Relaxed structures: MgZn2O3

One point defect at a time was put into MgZn2O3: Zn vacancy (site 3 of 3); H interstitial. The perfect cell has 48 atoms. Its lattice was held, and the atoms relaxed.

MgZn2O3 (P2/m), relaxed in PBE:
{"group": "P2/m", "cell": {"a": 5.27, "b": 3.049, "c": 7.456, "beta": 90.07}, "sites": [["Mg", "2m", 0.1678, 0, 0.3352], ["O", "1f", 0, 0.5, 0.5], ["O", "1g", 0.5, 0, 0.5], ["O", "2m", 0.1637, 0, 0.8321], ["O", "2n", 0.33, 0.5, 0.1708], ["Zn", "1b", 0, 0.5, 0], ["Zn", "1d", 0.5, 0, 0], ["Zn", "2n", 0.3333, 0.5, 0.6673]]}

A neutral Zn vacancy (site 3 of 3) in MgZn2O3 (P2/m), 48-atom cell, spin-polarized, relaxed in PBE:
{"group": "C2/m", "cell": {"a": 10.539, "b": 12.196, "c": 9.125, "beta": 125.2}, "sites": [["Mg", "4i", 0.1675, 0, 0.6616], ["Mg", "4i", 0.1728, 0.5, 0.6717], ["Mg", "8j", 0.1653, 0.2471, 0.6633], ["O", "4f", 0.25, 0.25, 0.5], ["O", "4h", 0, 0.1253, 0.5], ["O", "4h", 0, 0.3749, 0.5], ["O", "4i", 0.086, 0.5, 0.8311], ["O", "4i", 0.0902, 0, 0.8216], ["O", "4i", 0.2498, 0, 0.4974], ["O", "8j", 0.0845, 0.2489, 0.8328], ["O", "8j", 0.1673, 0.3765, 0.1716], ["O", "8j", 0.1801, 0.1332, 0.1802], ["Zn", "2b", 0, 0.5, 0], ["Zn", "4g", 0, 0.2427, 0], ["Zn", "8j", 0.0803, 0.1211, 0.32], ["Zn", "8j", 0.082, 0.3736, 0.3327], ["Zn", "8j", 0.242, 0.1215, 0.0004]]}

A neutral H interstitial in MgZn2O3 (P2/m), 48-atom cell, relaxed in PBE:
49
Lattice="-5.2697 6.0981 0.0033 -5.2697 -6.0981 0.0033 5.265 0 7.453" pbc="T T T"
Zn -5.212 -1.575 0.032
Zn -2.656 0.014 0.03
Zn -5.269 1.507 0.029
Zn -2.656 2.999 0.03
Zn -5.212 4.588 0.032
H -8.687 1.507 0.551
O -6.126 -3.074 1.279
O -3.508 -1.544 1.303
O -6.133 -0.024 1.278
O -0.856 -0.01 1.275
O -3.527 1.507 1.308
O -6.133 3.038 1.278
O -3.508 4.557 1.303
O -3.557 -4.591 1.516
Zn -7.018 -1.539 2.519
Zn -1.748 -1.545 2.515
Mg -4.358 -0.01 2.533
Zn -6.954 1.507 2.538
Zn -1.743 1.507 2.529
Mg -4.358 3.024 2.533
Mg -4.4 -3.017 2.558
Mg 0.87 -0.067 2.555
O -2.621 -3.066 3.747
O -2.621 6.079 3.747
O 0.024 -1.557 3.753
O -5.246 -1.527 3.756
O -2.615 -0.019 3.771
O -5.239 1.507 3.768
O 0.006 1.507 3.771
O -2.615 3.032 3.771
Mg -0.863 -3.071 4.96
Zn -3.496 -1.555 4.984
Zn 1.774 -1.53 4.98
Mg -6.133 -0.014 4.963
Mg -0.857 -0.019 4.976
Zn -3.481 1.507 5.04
Zn 1.758 1.507 4.977
Mg -0.857 3.033 4.976
O -1.759 -4.591 6.16
O -1.678 -1.593 6.163
O 0.878 -0.031 6.229
O 0.878 3.045 6.229
O -1.678 4.607 6.163
O 0.92 -3.103 6.298
O -4.35 0.019 6.302
O -1.737 1.507 6.265
Zn -0.177 -4.591 7.424
Zn -2.496 -0.234 7.391
Zn -2.496 3.248 7.391
